Relaxed structures: HfTa2C3

A uniaxial stress strained HfTa2C3 along [100]. Positive strain is tensile. Indices refer to the conventional cell of the ordered crystal (I4/mmm). On the cubic axes of the simpler crystal in which Hf and Ta aren't told apart, [100] is of the type <110>. The atoms and the rest of the lattice relaxed, so that the only stress is the imposed one.

HfTa2C3 (I4/mmm), -0.8% uniaxial strain along [100], relaxed in PBEsol (VASP):
{"group": "Immm", "cell": {"a": 3.152, "b": 3.187, "c": 13.471}, "sites": [["C", "2a", 0, 0, 0], ["C", "4i", 0, 0, 0.3313], ["Hf", "2c", 0, 0, 0.5], ["Ta", "4i", 0, 0, 0.1663]]}

HfTa2C3 (I4/mmm), +0.8% uniaxial strain along [100], relaxed in PBEsol (VASP):
{"group": "Immm", "cell": {"a": 3.168, "b": 3.203, "c": 13.448}, "sites": [["C", "2a", 0, 0, 0], ["C", "4i", 0, 0, 0.3312], ["Hf", "2c", 0, 0, 0.5], ["Ta", "4i", 0, 0, 0.1663]]}

HfTa2C3 (I4/mmm), +1.6% uniaxial strain along [100], relaxed in PBEsol (VASP):
{"group": "Immm", "cell": {"a": 3.159, "b": 3.228, "c": 13.434}, "sites": [["C", "2a", 0, 0, 0], ["C", "4i", 0, 0, 0.3312], ["Hf", "2c", 0, 0, 0.5], ["Ta", "4i", 0, 0, 0.1664]]}

HfTa2C3 (I4/mmm), +1.6% uniaxial strain along [100], other dimensions held, relaxed in PBEsol (VASP):
{"group": "Immm", "cell": {"a": 3.177, "b": 3.228, "c": 13.46}, "sites": [["C", "2a", 0, 0, 0], ["C", "4i", 0, 0, 0.3312], ["Hf", "2c", 0, 0, 0.5], ["Ta", "4i", 0, 0, 0.1664]]}
